Hexagonal W4ZnGeC2 from first principles

This crystal was derived from V4ZnGeC2 (P-6m2) by replacing V by W.

How was it computed?
We optimised the atoms and lattice with plane-wave r2SCAN in our DFT code, keeping the symmetry. For comparison we relaxed it with PBEsol (our DFT code).

Computing times, on virtual CPUs of a shared AMD EPYC server
Method | k-points | One run
r2SCAN (our DFT code) | 16×16×3 | 65 s on 1 CPU
PBEsol (our DFT code) | 16×16×3 | 43 s on 1 CPU
rSCAN (GPAW) | 16×16×3 | not given
TM (VASP) | 16×16×3 | not given
HSE06 (our DFT code) | 13×13×3 | 38 s on 8 CPUs
HSEsol (our DFT code) | 13×13×3 | 41 s on 8 CPUs
One run is the wall time to compute the 8-atom cell from scratch, at fixed geometry with those k-points, plus any analysis of its bands, orbitals and charges, which differs between methods.

The formation energy's elemental references include diamond-cubic C. The resistivity is only the part that phonons cause in a perfect, ordered crystal, by the Boltzmann equation with harmonic phonons and no thermal expansion. In tests, half of 74 compounds measured 1.1 to 2 times r2SCAN's value, or 1.2 to 2.1 times PBEsol's, in part from their defects. A quarter measured more, carbides often several times as much, and a few about a third less than was computed. Spin-orbit coupling is left out, and can matter with W: in tests with Ta, W, Re, Ir and Pt, leaving it out put the resistivity 4 to 36% low. The mean over directions is the inverse of the mean conductivity, and is near a polycrystal's value.

Where are the atoms?
The crystal is hexagonal (P-6m2). Its primitive cell in extended XYZ format, in Å:
8
Lattice="3.0825 0 0 -1.5413 2.6695 0 0 0 12.8499" pbc="T T T"
C 1.541 0.89 3.266
C 1.541 0.89 9.583
W 0 0 4.451
W 0 0 8.399
W 0 1.78 2.139
W 0 1.78 10.711
Zn 0 0 0
Ge 0 1.78 6.425

What is known of its stability?
At 0 K, r2SCAN finds no imaginary vibration in a supercell of 400 atoms. In r2SCAN it is unstable against its elements.

What does the calculation predict?
Property | Method and value
Formation energy (eV/atom) | r2SCAN gives 0.166, PBEsol gives 0.091
Volume per atom (Å³) | r2SCAN gives 13.22, PBEsol gives 13.04
Resistivity from phonons at 300 K (mean over directions), in μΩ cm | r2SCAN gives 39.5, PBEsol gives 32.9
Bulk modulus (GPa) | PBEsol gives 235

It has no band gap in r2SCAN, and the states at the Fermi level are mainly W d. It has none in HSE06 or HSEsol either.